Relaxed structures: Hf2Ti2VN5

Biaxial strain was applied to Hf2Ti2VN5 in the (001) plane. Positive strain is tensile. Indices refer to the conventional cell of the ordered crystal (C2/m). The atoms and the rest of the lattice relaxed, so that the only stress is the imposed one.

Hf2Ti2VN5 (C2/m), relaxed in PBEsol (VASP):
{"group": "C2/m", "cell": {"a": 10.136, "b": 3.058, "c": 7.448, "beta": 119.17}, "sites": [["Hf", "4i", 0.0937, 0.5, 0.8852], ["N", "2a", 0, 0, 0], ["N", "4i", 0.1032, 0.5, 0.4057], ["N", "4i", 0.2041, 0, 0.7948], ["Ti", "4i", 0.2122, 0, 0.3162], ["V", "2c", 0, 0, 0.5]]}

Hf2Ti2VN5 (C2/m), -1% biaxial strain in the (001) plane, relaxed in r2SCAN (VASP):
{"group": "C2/m", "cell": {"a": 10.101, "b": 3.045, "c": 7.555, "beta": 118.9}, "sites": [["Hf", "4i", 0.0915, 0.5, 0.8827], ["N", "2a", 0, 0, 0], ["N", "4i", 0.1041, 0.5, 0.4033], ["N", "4i", 0.2047, 0, 0.7987], ["Ti", "4i", 0.2168, 0, 0.3184], ["V", "2c", 0, 0, 0.5]]}

Hf2Ti2VN5 (C2/m), -1% biaxial strain in the (001) plane, relaxed in PBEsol (VASP):
{"group": "C2/m", "cell": {"a": 10.034, "b": 3.027, "c": 7.487, "beta": 119.0}, "sites": [["Hf", "4i", 0.0933, 0.5, 0.8849], ["N", "2a", 0, 0, 0], ["N", "4i", 0.1029, 0.5, 0.4054], ["N", "4i", 0.2044, 0, 0.7946], ["Ti", "4i", 0.2128, 0, 0.3172], ["V", "2c", 0, 0, 0.5]]}

Hf2Ti2VN5 (C2/m), +1% biaxial strain in the (001) plane, relaxed in r2SCAN (VASP):
{"group": "C2/m", "cell": {"a": 10.306, "b": 3.106, "c": 7.488, "beta": 119.37}, "sites": [["Hf", "4i", 0.0923, 0.5, 0.883], ["N", "2a", 0, 0, 0], ["N", "4i", 0.105, 0.5, 0.4043], ["N", "4i", 0.2041, 0, 0.7989], ["Ti", "4i", 0.2155, 0, 0.3159], ["V", "2c", 0, 0, 0.5]]}

Hf2Ti2VN5 (C2/m), +1% biaxial strain in the (001) plane, relaxed in PBEsol (VASP):
{"group": "C2/m", "cell": {"a": 10.237, "b": 3.088, "c": 7.415, "beta": 119.38}, "sites": [["Hf", "4i", 0.094, 0.5, 0.8854], ["N", "2a", 0, 0, 0], ["N", "4i", 0.1035, 0.5, 0.406], ["N", "4i", 0.2037, 0, 0.7949], ["Ti", "4i", 0.2117, 0, 0.3153], ["V", "2c", 0, 0, 0.5]]}

Hf2Ti2VN5 (C2/m), +2% biaxial strain in the (001) plane, relaxed in r2SCAN (VASP):
{"group": "C2/m", "cell": {"a": 10.408, "b": 3.137, "c": 7.462, "beta": 119.65}, "sites": [["Hf", "4i", 0.0926, 0.5, 0.8829], ["N", "2a", 0, 0, 0], ["N", "4i", 0.1055, 0.5, 0.4048], ["N", "4i", 0.2038, 0, 0.799], ["Ti", "4i", 0.2152, 0, 0.3147], ["V", "2c", 0, 0, 0.5]]}

Hf2Ti2VN5 (C2/m), +2% biaxial strain in the (001) plane, relaxed in PBEsol (VASP):
{"group": "C2/m", "cell": {"a": 10.339, "b": 3.119, "c": 7.387, "beta": 119.61}, "sites": [["Hf", "4i", 0.0943, 0.5, 0.8856], ["N", "2a", 0, 0, 0], ["N", "4i", 0.1039, 0.5, 0.4062], ["N", "4i", 0.2033, 0, 0.795], ["Ti", "4i", 0.2114, 0, 0.3145], ["V", "2c", 0, 0, 0.5]]}

Hf2Ti2VN5 (C2/m), +2% biaxial strain in the (001) plane, other dimensions held, relaxed in r2SCAN (VASP):
{"group": "C2/m", "cell": {"a": 10.408, "b": 3.137, "c": 7.554, "beta": 119.6}, "sites": [["Hf", "4i", 0.0917, 0.5, 0.8824], ["N", "2a", 0, 0, 0], ["N", "4i", 0.1054, 0.5, 0.404], ["N", "4i", 0.2033, 0, 0.7995], ["Ti", "4i", 0.2178, 0, 0.316], ["V", "2c", 0, 0, 0.5]]}

Hf2Ti2VN5 (C2/m), +2% biaxial strain in the (001) plane, other dimensions held, relaxed in PBEsol (VASP):
{"group": "C2/m", "cell": {"a": 10.339, "b": 3.119, "c": 7.483, "beta": 119.65}, "sites": [["Hf", "4i", 0.0934, 0.5, 0.885], ["N", "2a", 0, 0, 0], ["N", "4i", 0.1038, 0.5, 0.4055], ["N", "4i", 0.2029, 0, 0.7954], ["Ti", "4i", 0.2138, 0, 0.3154], ["V", "2c", 0, 0, 0.5]]}
